Crystal record: Cu2CoSnTe4 (C2)

Cu2CoSnTe4 was built from Cu2CoSnSe4 (I-4) by replacing Se by Te.

How was it computed?
VASP relaxed the cell in PBE, with PBE PAW potentials (Co, Cu, Sn_d, Te), a 500 eV cutoff, Gaussian smearing of 0.1 eV. A copy was also relaxed with the machine-learned potential PET-OMat-S.

Computing times, on virtual CPUs of a shared server
Method | k-points | Work | Runs | Total CPU time
PBE (VASP) | 4×4×4 or 5×5×4 | 4 cells of 16 atoms, relaxed | 26 | 15 h
TPSS (VASP) | 5×5×4 | 2 cells of 16 atoms, relaxed | 8 | 36 h
PET-OMat-S | n/a | 4 cells of 16 atoms, relaxed, some with phonons and elastic constants | 199 | 1.1 min
This crystal was computed as one of a series. A total includes any relaxation, mostly from another method's geometry, and further runs for band edges, spin states, other properties or references, whose cells and meshes can differ.

The relaxed crystal lies within 0.1 Å of the higher symmetry I-4. In a test of crystals so near a higher symmetry, about one in twenty had stopped over 1 meV per atom short of its minimum. The density of states is a broadened average over interpolated bands, and can be 20% or more from the value at the Fermi level itself. Bulk Cu2CoSnTe4 was computed with one antiparallel order, which can lower its symmetry. At its relaxed geometry under PBE, the parallel order ends about 25 meV per magnetic atom higher, and no other order was tried.

What does the calculation predict?
Property | PBE | PET-OMat-S
Formation energy (eV/atom) | −0.076 | −0.081
Volume per atom (Å³) | 28.37 | 28.22
Bulk modulus (GPa) | n/a | 42
Density of states within 0.4 eV of E_F (states/eV per atom) | 0.49 | n/a

It has no band gap in PBE, and the states at the Fermi level are mainly Co d and Te p. Local-orbital PBEsol in the program SIESTA disagrees on the formation energy, giving 0.153 eV/atom. LDA in the program GPAW disagrees on the density of states within 0.4 eV of E_F, giving 0.65 states/eV per atom. Local-orbital LDA in the program CP2K has no result, as it failed a test of convergence.

What is known of its stability?
At 0 K, PET-OMat-S finds no imaginary vibration at the zone centre.

Where are the atoms?
The crystal is monoclinic (C2). Its 16-atom cell in POSCAR format:
Cu2CoSnTe4
1.0
2.4874 -7.0333 0.0013
7.4602 0.0109 -0.0013
0.0177 0.0251 8.6468
Co Cu Te Sn
2 4 8 2
Direct
0.4999 0.4999 0
0.9999 0.9999 0.5
0 0 0
0.5002 0.0002 0.25
0.5 0.5 0.5
0.0002 0.5002 0.75
0.8672 0.9052 0.2536
0.3597 0.8678 0.4808
0.4052 0.3672 0.2464
0.3678 0.8597 0.0192
0.3672 0.4052 0.7536
0.8597 0.3678 0.9808
0.9052 0.8672 0.7464
0.8678 0.3597 0.5192
0.9999 0.4999 0.25
0.4999 0.9999 0.75